Ti2Nb2Si3 (R-3m)

Ti2Nb2Si3 was derived from Ti2Nb2C3 (R-3m; itself made from Nb4C3 by substitution) by replacing C by Si.

We optimised the atoms and lattice with plane-wave r2SCAN in VASP, keeping the symmetry. For comparison we relaxed it with PBEsol (Quantum ESPRESSO) and the machine-learned potential MACE-MPA-0.

Computing times, on virtual CPUs of a shared Intel Xeon server
Method | k-points | One run
r2SCAN (VASP) | 12×12×12 | not given
PBEsol (Quantum ESPRESSO) | 12×12×12 | 4.4 min on 8 CPUs
OFR2 (VASP) | 12×12×12 | not given
MACE-MPA-0 | n/a | under 1 s on 1 CPU
One run is the wall time to compute the 7-atom cell from scratch, at fixed geometry with those k-points, plus any analysis of its bands, orbitals and charges, which differs between methods.

The cell's proportions changed by 51% as it relaxed. A machine-learned potential finds that this structure, once disturbed, distorts and gains at least 217 meV per atom. The density of states is a broadened average over interpolated bands, and can be 20% or more from the value at the Fermi level itself.

Trigonal, R-3m (No. 166, hexagonal axes), with a = 4.015 Å, c = 25.596 Å
Si 6c (0, 0, 0.2399), 3a (0, 0, 0)
Ti 6c (0, 0, 0.3785)
Nb 6c (0, 0, 0.1321)

Method | Formation energy (eV/atom) | Volume per atom (Å³) | Density of states at E_F (states/eV per atom)
r2SCAN | −0.310 | 17.02 | 0.45
PBEsol | −0.326 | 16.53 | 0.47
MACE-MPA-0 | −0.287 | 16.81 | n/a

It has no band gap in r2SCAN, and the states at the Fermi level are mainly Ti d and Nb d.

At 0 K, MACE-MPA-0 finds it unstable against strain.